Relaxed structures: V9Te8

In V9Te8, one V atom in 18 (site 1 of 9) was replaced by Nb, Mo or Bi. All runs used one cell of 34 atoms, in which the atoms and the lattice relaxed.

V9Te8 (P1), relaxed in r2SCAN:
34
Lattice="5.0734 -1.924 -7.0339 1.9671 -5.2373 7.0522 -7.202 -7.2567 0.0516" pbc="T T T"
Te 1.513 -4.795 -5.182
Te -3.199 -9.194 -4.561
V 1.335 -2.492 -3.65
V -1.014 -8.114 -3.275
V 0.172 -4.971 -2.88
Te 1.375 -7.314 -2.392
V -0.033 -9.751 -1.563
Te 2.432 -3.949 -1.616
V 0.048 -2.543 -1.598
Te -2.376 -8.355 -1.03
Te 4.745 -8.308 -1.047
Te -1.113 -11.967 -0.356
Te -1.032 -4.758 -0.391
V -5.244 -8.895 -0.186
V 1.877 -8.847 -0.203
V -0.082 -7.383 -0.07
V -0.001 -0.174 -0.105
V 1.132 -10.972 0.937
V 1.212 -3.763 0.902
V -0.751 -2.337 0.921
V -0.831 -9.546 0.956
Te -4.857 -6.474 1.227
Te 2.264 -6.426 1.21
Te -3.641 -10.08 1.887
Te -1.151 -7.222 2.457
V -5.921 -8.657 2.586
V 1.2 -8.61 2.57
Te -0.175 -3.693 3.248
Te -0.255 -10.902 3.283
V -3.819 -7.777 3.419
V 1.034 -6.143 3.742
V -4.982 -10.256 4.189
Te -3.78 -12.599 4.677
Te -2.722 -9.234 5.453

Nb substituting for V (site 1 of 9) in V9Te8 (P1), 1 in 18, relaxed in r2SCAN:
34
Lattice="5.1048 -1.9318 -7.0432 1.9598 -5.2597 7.0473 -7.2236 -7.2844 0.0678" pbc="T T T"
Te 1.509 -4.816 -5.174
Te 4.013 -1.98 -4.581
V 1.348 -2.509 -3.615
V -1.012 -8.158 -3.29
V 0.166 -5 -2.874
Te 1.371 -7.347 -2.383
V -0.03 -9.77 -1.578
Te 2.452 -3.996 -1.624
V 0.056 -2.582 -1.57
Te 4.72 -8.398 -1.06
Te -2.372 -8.367 -1.03
Te -1.186 -11.921 -0.381
Te -1.038 -4.8 -0.38
V -5.205 -8.958 -0.242
V 1.875 -8.889 -0.199
V -0.078 -7.414 -0.049
V 1.114 -11.028 0.928
V 1.212 -3.77 0.876
V -0.772 -2.399 0.929
V -0.83 -9.552 0.968
Te -4.823 -6.491 1.244
Te 2.265 -6.465 1.222
Te -3.663 -10.093 1.89
Te -1.142 -7.245 2.481
V -5.94 -8.693 2.583
V 1.2 -8.647 2.587
Te -0.154 -3.718 3.238
Te -0.265 -10.949 3.275
V -3.825 -7.798 3.433
V 1.055 -6.183 3.792
V -4.991 -10.303 4.217
Te -3.731 -12.631 4.617
Te -2.758 -9.268 5.466
Nb 1.94 -5.324 6.898

Nb substituting for V (site 1 of 9) in V9Te8 (P1), 1 in 18, relaxed in PBEsol:
34
Lattice="5.0176 -1.9822 -6.8176 2.0018 -5.1916 6.82 -6.9943 -7.0867 0.036" pbc="T T T"
Te 1.545 -4.784 -5.043
Te 3.954 -2.01 -4.426
V 1.366 -2.496 -3.521
V -0.884 -7.947 -3.243
V 0.207 -4.997 -2.79
Te 1.517 -7.227 -2.373
Te 2.453 -3.972 -1.56
V 0.09 -9.637 -1.5
V 0.079 -2.548 -1.491
Te 4.716 -8.335 -1.042
Te -2.25 -8.222 -1.032
Te -1.116 -11.762 -0.373
Te -1.046 -4.753 -0.364
V -4.944 -8.725 -0.247
V 2.018 -8.746 -0.23
V 0.031 -7.254 -0.113
V 1.22 -10.99 0.926
V -0.746 -9.416 0.93
V 1.225 -3.803 0.907
V -0.775 -2.38 0.914
Te 2.363 -6.353 1.145
Te -4.572 -6.302 1.162
Te -3.444 -9.898 1.799
V -5.74 -8.494 2.439
V 1.256 -8.543 2.427
Te -1.013 -7.1 2.392
Te -0.201 -10.795 3.202
Te -0.194 -3.666 3.197
V -3.609 -7.627 3.305
V 1.14 -5.996 3.631
V -4.776 -10.152 4.081
Te -3.395 -12.363 4.39
Te -2.561 -9.098 5.281
Nb 2.009 -5.19 6.634

Mo substituting for V (site 1 of 9) in V9Te8 (P1), 1 in 18, relaxed in r2SCAN:
34
Lattice="5.0828 -1.9432 -7.0369 1.9758 -5.242 7.0458 -7.2022 -7.2628 0.0431" pbc="T T T"
Te 1.516 -4.807 -5.176
Te -3.199 -9.217 -4.559
V 1.319 -2.511 -3.626
V -0.994 -8.135 -3.302
V 0.17 -4.991 -2.877
Te 1.389 -7.337 -2.398
V -0.028 -9.762 -1.605
Te 2.453 -3.981 -1.622
V 0.068 -2.54 -1.522
Te 4.724 -8.369 -1.08
Te -2.359 -8.366 -1.045
Te -1.118 -11.956 -0.386
Te -1.035 -4.778 -0.39
V -5.158 -8.935 -0.224
V 1.87 -8.861 -0.177
V -0.071 -7.394 -0.079
Mo -0.001 -0.185 -0.123
V 1.141 -10.979 0.93
V 1.234 -3.767 0.89
V -0.763 -2.36 0.926
V -0.816 -9.55 0.952
Te -4.85 -6.454 1.199
Te 2.274 -6.445 1.212
Te -3.623 -10.088 1.873
V -5.933 -8.669 2.522
Te -1.135 -7.233 2.45
V 1.211 -8.633 2.586
Te -0.163 -3.717 3.239
Te -0.25 -10.921 3.277
V -3.851 -7.771 3.385
V 1.059 -6.154 3.774
V -4.982 -10.275 4.16
Te -3.727 -12.602 4.622
Te -2.741 -9.224 5.443

Mo substituting for V (site 1 of 9) in V9Te8 (P1), 1 in 18, relaxed in PBEsol:
34
Lattice="5.0138 -2.0199 -6.8011 2.0359 -5.1632 6.7936 -6.9644 -7.0359 0.001" pbc="T T T"
Te 1.59 -4.823 -5.033
Te -2.995 -9.044 -4.451
V 1.341 -2.527 -3.608
V -0.848 -7.899 -3.241
V 0.242 -5.022 -2.79
Te 1.576 -7.257 -2.389
Te 2.448 -3.908 -1.566
V 0.137 -9.62 -1.54
V 0.106 -2.517 -1.502
Te 4.768 -8.339 -1.068
Te -2.204 -8.221 -1.043
Te -1.028 -11.785 -0.412
Te -1.02 -4.725 -0.391
V -4.888 -8.62 -0.15
V 0.069 -7.214 -0.172
V 2.064 -8.67 -0.128
V 1.275 -10.923 0.921
V -0.695 -9.427 0.899
V 1.25 -3.803 0.925
V -0.753 -2.351 0.896
Te 2.384 -6.29 1.118
Te -4.604 -6.208 1.113
Te -3.373 -9.902 1.775
V -5.734 -8.443 2.334
Te -0.99 -7.08 2.335
V 1.277 -8.517 2.366
Te -0.151 -10.753 3.197
V -3.631 -7.606 3.187
Te -0.193 -3.65 3.197
V 1.161 -5.94 3.589
V -4.731 -10.13 4.022
Te -3.349 -12.341 4.367
Te -2.543 -8.992 5.235
Mo 2.056 -5.247 6.604

Bi substituting for V (site 1 of 9) in V9Te8 (P1), 1 in 18, spin-polarized, relaxed in r2SCAN (doubtful):
34
Lattice="5.3921 -1.8543 -7.4733 1.8169 -5.4035 7.392 -7.8073 -7.7748 0.1576" pbc="T T T"
Te 1.438 -5.071 -5.425
Te 4.09 -2.158 -4.627
V 1.43 -2.63 -3.946
V -1.394 -8.766 -3.526
V 0.109 -4.917 -2.906
Te 1.028 -7.647 -2.404
Te 2.542 -3.956 -1.735
V 0.098 -2.6 -1.445
V -0.183 -9.934 -1.289
Te -2.628 -8.525 -1.031
Te -1.597 -12.101 -0.496
Te -1.119 -4.905 -0.414
V 2.139 -9.053 -0.251
V -5.317 -9.272 -0.138
Bi 6.941 -7.245 0.038
V -0.351 -7.518 0.126
V 0.882 -11.517 0.777
V 1.286 -4.017 0.752
V -1.599 -9.972 1.17
Te 2.151 -6.709 1.244
V -1.307 -2.651 1.167
Te -5.257 -6.914 1.453
Te -4.188 -10.682 2.108
V 0.809 -9.053 2.181
V -6.603 -9.304 2.457
Te -1.572 -7.583 2.579
Te 0.026 -3.954 3.239
Te -0.357 -11.402 3.257
V -4.177 -8.206 3.601
V 0.716 -6.724 3.79
V -5.562 -10.529 4.623
Te 3.218 -5.641 4.808
Te -3.175 -9.607 5.789
Te -0.666 -6.804 6.2

Bi substituting for V (site 1 of 9) in V9Te8 (P1), 1 in 18, spin-polarized, relaxed in PBEsol:
34
Lattice="5.0418 -1.9314 -6.9708 1.968 -5.259 6.9976 -7.0927 -7.2085 0.0759" pbc="T T T"
Te 1.56 -4.802 -5.162
Te 3.97 -2.239 -4.097
V 1.337 -2.565 -3.583
V -0.972 -8.026 -3.369
V 0.189 -4.917 -2.885
Te 1.362 -7.247 -2.312
V 0.039 -9.583 -1.468
Te 2.432 -3.972 -1.5
V 0.067 -2.63 -1.547
Te -2.206 -8.084 -0.986
Te -1.363 -11.554 -0.577
Te -1.004 -4.819 -0.362
V 2.022 -8.864 -0.274
V -5.096 -8.833 -0.172
Bi -0.245 -14.234 0.25
V 0.114 -7.234 0.257
V -0.744 -2.489 0.944
V 1.142 -10.936 0.97
V -0.814 -9.459 0.974
V 1.212 -3.862 0.979
Te 2.544 -6.458 1.145
Te -4.483 -6.415 1.311
Te -3.526 -10.029 1.855
V 1.185 -8.633 2.356
V -5.814 -8.711 2.545
Te -1.199 -7.273 2.539
Te -0.227 -3.825 3.231
Te -0.259 -10.877 3.263
V 1.031 -6.226 3.342
V -3.708 -7.751 3.499
V -4.929 -10.227 4.108
Te -3.692 -12.634 4.558
Te -2.722 -9.318 5.458
Te -0.315 -6.609 5.734
